Relaxed structures: CdZnS2

In CdZnS2, every S atom was replaced by Se or Te. Each began in the structure of CdZnS2, and the atoms and the lattice relaxed within its symmetry.

CdZnS2 (Pna21), relaxed in HSE06 (VASP):
{"group": "Pna2_1", "cell": {"a": 6.902, "b": 8.019, "c": 6.526}, "sites": [["Cd", "4a", 0.0871, 0.1236, 0.0003], ["S", "4a", 0.0692, 0.6124, 0.6395], ["S", "4a", 0.0964, 0.1377, 0.6096], ["Zn", "4a", 0.0779, 0.6259, 0.0001]]}

CdZnS2 (Pna21), relaxed in PBEsol (VASP):
{"group": "Pna2_1", "cell": {"a": 6.819, "b": 7.928, "c": 6.462}, "sites": [["Cd", "4a", 0.0871, 0.1235, 0.9998], ["S", "4a", 0.0685, 0.6119, 0.6406], ["S", "4a", 0.0968, 0.1383, 0.6092], ["Zn", "4a", 0.0781, 0.6259, 0.0001]]}

CdZnS2 (Pna21), relaxed in r2SCAN (VASP):
{"group": "Pna2_1", "cell": {"a": 6.866, "b": 7.991, "c": 6.505}, "sites": [["Cd", "4a", 0.0874, 0.1235, 0], ["S", "4a", 0.0679, 0.6114, 0.641], ["S", "4a", 0.0978, 0.1385, 0.6085], ["Zn", "4a", 0.0769, 0.6263, 0.0001]]}

CdZnSe2 (Pna21), relaxed in HSE06 (VASP):
{"group": "Pna2_1", "cell": {"a": 7.225, "b": 8.384, "c": 6.841}, "sites": [["Cd", "4a", 0.0869, 0.124, 0.9998], ["Se", "4a", 0.0705, 0.6133, 0.6386], ["Se", "4a", 0.0953, 0.1365, 0.611], ["Zn", "4a", 0.0785, 0.626, 0.0002]]}

CdZnSe2 (Pna21), relaxed in PBEsol (VASP):
{"group": "Pna2_1", "cell": {"a": 7.146, "b": 8.303, "c": 6.781}, "sites": [["Cd", "4a", 0.0872, 0.1239, 0.9995], ["Se", "4a", 0.0696, 0.6128, 0.6395], ["Se", "4a", 0.0953, 0.1371, 0.6106], ["Zn", "4a", 0.0791, 0.626, 0]]}

CdZnSe2 (Pna21), relaxed in r2SCAN (VASP):
{"group": "Pna2_1", "cell": {"a": 7.186, "b": 8.361, "c": 6.825}, "sites": [["Cd", "4a", 0.0879, 0.1241, 0.0001], ["Se", "4a", 0.0682, 0.6119, 0.6397], ["Se", "4a", 0.0947, 0.1375, 0.6105], ["Zn", "4a", 0.0802, 0.6266, 0.9993]]}

CdZnTe2 (Pna21), relaxed in HSE06 (VASP):
{"group": "Pna2_1", "cell": {"a": 7.747, "b": 8.976, "c": 7.36}, "sites": [["Cd", "4a", 0.0859, 0.1242, 0.9992], ["Te", "4a", 0.0728, 0.6147, 0.6372], ["Te", "4a", 0.0943, 0.135, 0.6135], ["Zn", "4a", 0.0788, 0.6261, 0.9997]]}

CdZnTe2 (Pna21), relaxed in PBEsol (VASP):
{"group": "Pna2_1", "cell": {"a": 7.652, "b": 8.881, "c": 7.281}, "sites": [["Cd", "4a", 0.0867, 0.124, 0.9988], ["Te", "4a", 0.0715, 0.6144, 0.638], ["Te", "4a", 0.0937, 0.1356, 0.613], ["Zn", "4a", 0.0797, 0.6258, 0.9998]]}

CdZnSe2 (Pna21), held on the lattice of CdZnS2, relaxed in HSE06 (VASP):
{"group": "Pna2_1", "cell": {"a": 6.902, "b": 8.019, "c": 6.526}, "sites": [["Cd", "4a", 0.0875, 0.1211, 0.0003], ["Se", "4a", 0.0679, 0.6142, 0.6388], ["Se", "4a", 0.096, 0.1386, 0.6108], ["Zn", "4a", 0.0791, 0.6253, 0.9997]]}

CdZnSe2 (Pna21), held on the lattice of CdZnS2, relaxed in PBEsol (VASP):
{"group": "Pna2_1", "cell": {"a": 6.819, "b": 7.928, "c": 6.462}, "sites": [["Cd", "4a", 0.089, 0.1186, 0.0003], ["Se", "4a", 0.0655, 0.6155, 0.639], ["Se", "4a", 0.0948, 0.1411, 0.6113], ["Zn", "4a", 0.0813, 0.6236, 0.999]]}

CdZnSe2 (Pna21), held on the lattice of CdZnS2, relaxed in r2SCAN (VASP):
{"group": "Pna2_1", "cell": {"a": 6.866, "b": 7.991, "c": 6.505}, "sites": [["Cd", "4a", 0.0952, 0.1229, 0.9995], ["Se", "4a", 0.0605, 0.6123, 0.6409], ["Se", "4a", 0.0897, 0.1379, 0.6094], ["Zn", "4a", 0.0858, 0.6266, 0.9998]]}
